Relaxed structures: UPt

Films of UPt with (001) faces were cut to different thicknesses. Each has the bulk's composition, and bare surfaces. The in-plane lattice was held at the bulk's, and all atoms relaxed.

UPt (Cmcm), spin-polarized, relaxed in PBEsol (doubtful: this method may have relaxed the cell to another structure than the given one):
{"group": "Cmcm", "cell": {"a": 4.429, "b": 9.185, "c": 3.973}, "sites": [["Pt", "4c", 0, 0.3886, 0.75], ["U", "4c", 0, 0.1035, 0.75]]}

UPt (Cmcm), spin-polarized, relaxed in LDA (doubtful):
{"group": "Cmcm", "cell": {"a": 4.382, "b": 9.143, "c": 3.958}, "sites": [["Pt", "4c", 0, 0.3882, 0.75], ["U", "4c", 0, 0.1034, 0.75]]}

The (001) surface of UPt (Cmcm), 4.0 Å film, spin-polarized, relaxed in PBEsol:
4
Lattice="4.4292 0 0 -2.2146 4.5927 0 0 0 14.9863" pbc="T T F"
Pt 2.215 1.013 6.551
U 2.215 3.603 6.633
U 0 0.99 8.354
Pt 0 3.58 8.435

The (001) surface of UPt (Cmcm), 4.0 Å film, spin-polarized, relaxed in LDA:
4
Lattice="4.3826 0 0 -2.1913 4.5713 0 0 0 14.9863" pbc="T T F"
Pt 2.191 1.02 6.568
U 2.191 3.599 6.637
U 0 0.972 8.349
Pt 0 3.551 8.418

The (001) surface of UPt (Cmcm), 6.0 Å film, spin-polarized, relaxed in PBEsol:
6
Lattice="4.4292 0 0 -2.2146 4.5927 0 0 0 16.9726" pbc="T T F"
Pt 2.215 1.008 6.561
U 2.215 3.631 6.664
U 0 0.996 8.486
Pt 0 3.575 8.486
U 2.215 3.631 10.309
Pt 2.215 1.008 10.412

The (001) surface of UPt (Cmcm), 6.0 Å film, spin-polarized, relaxed in LDA (doubtful):
6
Lattice="4.3826 0 0 -2.1913 4.5713 0 0 0 16.9726" pbc="T T F"
Pt 2.191 1.018 6.579
U 2.191 3.623 6.68
U 0 0.967 8.486
Pt 0 3.538 8.486
U 2.191 3.623 10.292
Pt 2.191 1.018 10.394

The (001) surface of UPt (Cmcm), 7.9 Å film, spin-polarized, relaxed in PBEsol:
8
Lattice="4.4292 0 0 -2.2146 4.5927 0 0 0 18.9589" pbc="T T F"
Pt 2.215 0.966 6.534
U 2.215 3.588 6.649
U 0 0.966 8.479
Pt 0 3.567 8.494
Pt 2.215 1.026 10.465
U 2.215 3.627 10.48
U 0 1.005 12.31
Pt 0 3.626 12.425

The (001) surface of UPt (Cmcm), 7.9 Å film, spin-polarized, relaxed in LDA:
8
Lattice="4.3826 0 0 -2.1913 4.5713 0 0 0 18.9589" pbc="T T F"
Pt 2.191 0.986 6.558
U 2.191 3.601 6.655
U 0 0.964 8.479
Pt 0 3.55 8.495
Pt 2.191 1.021 10.464
U 2.191 3.607 10.48
U 0 0.97 12.304
Pt 0 3.585 12.401

The (001) surface of UPt (Cmcm), 9.9 Å film, spin-polarized, relaxed in PBEsol:
10
Lattice="4.4292 0 0 -2.2146 4.5927 0 0 0 20.9452" pbc="T T F"
Pt 2.215 0.992 6.531
U 2.215 3.614 6.656
U 0 0.987 8.471
Pt 0 3.585 8.49
Pt 2.215 1.032 10.473
U 2.215 3.651 10.473
U 0 0.987 12.474
Pt 0 3.585 12.455
U 2.215 3.614 14.289
Pt 2.215 0.992 14.414

The (001) surface of UPt (Cmcm), 9.9 Å film, spin-polarized, relaxed in LDA:
10
Lattice="4.3826 0 0 -2.1913 4.5713 0 0 0 20.9452" pbc="T T F"
Pt 2.191 1.002 6.56
U 2.191 3.614 6.667
U 0 0.973 8.479
Pt 0 3.555 8.495
Pt 2.191 1.018 10.473
U 2.191 3.623 10.473
Pt 0 3.555 12.45
U 0 0.973 12.466
U 2.191 3.614 14.278
Pt 2.191 1.002 14.385
